Relaxed structures: Hf2CSn

The amount of Pb in Hf2CSn was varied, by putting it in place of one Sn atom in cells of 32 and 16 atoms. In each cell the atoms and the lattice relaxed.

Pb substituting for Sn in Hf2CSn (P63/mmc), 12.5% Pb, relaxed in r2SCAN (VASP):
{"group": "P-6m2", "cell": {"a": 6.674, "c": 14.389}, "sites": [["C", "2h", "1/3", "2/3", 0.2491], ["C", "6n", 0.3335, 0.1667, 0.2497], ["Hf", "2g", 0, 0, 0.1651], ["Hf", "2i", "2/3", "1/3", 0.3344], ["Hf", "6n", 0.1674, 0.3348, 0.3333], ["Hf", "6n", 0.5002, 0.0005, 0.1649], ["Pb", "1b", 0, 0, 0.5], ["Sn", "1e", "2/3", "1/3", 0], ["Sn", "3j", 0.1665, 0.3329, 0], ["Sn", "3k", 0.0019, 0.5009, 0.5]]}

Pb substituting for Sn in Hf2CSn (P63/mmc), 12.5% Pb, relaxed in PBE (VASP):
{"group": "P-6m2", "cell": {"a": 6.695, "c": 14.505}, "sites": [["C", "2h", "1/3", "2/3", 0.249], ["C", "6n", 0.3335, 0.1668, 0.2495], ["Hf", "2g", 0, 0, 0.1654], ["Hf", "2i", "2/3", "1/3", 0.3339], ["Hf", "6n", 0.1674, 0.3348, 0.3328], ["Hf", "6n", 0.5002, 0.0005, 0.1652], ["Pb", "1b", 0, 0, 0.5], ["Sn", "1e", "2/3", "1/3", 0], ["Sn", "3j", 0.1665, 0.333, 0], ["Sn", "3k", 0.0017, 0.5008, 0.5]]}

Pb substituting for Sn in Hf2CSn (P63/mmc), 25% Pb, relaxed in r2SCAN (VASP):
16
Lattice="3.3415 0 0 -1.6707 2.8938 0 0 0 28.8199" pbc="T T T"
Hf 0 1.929 1.197
Sn 1.671 0.965 3.569
Hf 0 1.929 5.944
C 0 0 7.162
Hf 1.671 0.965 8.356
Pb 0 1.929 10.807
Hf 1.671 0.965 13.259
C 0 0 14.453
Hf 0 1.929 15.671
Sn 1.671 0.965 18.046
Hf 0 1.929 20.418
C 0 0 21.632
Hf 1.671 0.965 22.843
Sn 0 1.929 25.217
Hf 1.671 0.965 27.591
C 0 0 28.803

Pb substituting for Sn in Hf2CSn (P63/mmc), 25% Pb, relaxed in PBE (VASP):
16
Lattice="3.3524 0 0 -1.6762 2.9032 0 0 0 29.0535" pbc="T T T"
Hf 0 1.935 1.199
Sn 1.676 0.968 3.593
Hf 0 1.935 5.989
C 0 0 7.211
Hf 1.676 0.968 8.412
Pb 0 1.935 10.895
Hf 1.676 0.968 13.378
C 0 0 14.579
Hf 0 1.935 15.801
Sn 1.676 0.968 18.197
Hf 0 1.935 20.591
C 0 0 21.809
Hf 1.676 0.968 23.026
Sn 0 1.935 25.422
Hf 1.676 0.968 27.818
C 0 0 29.035
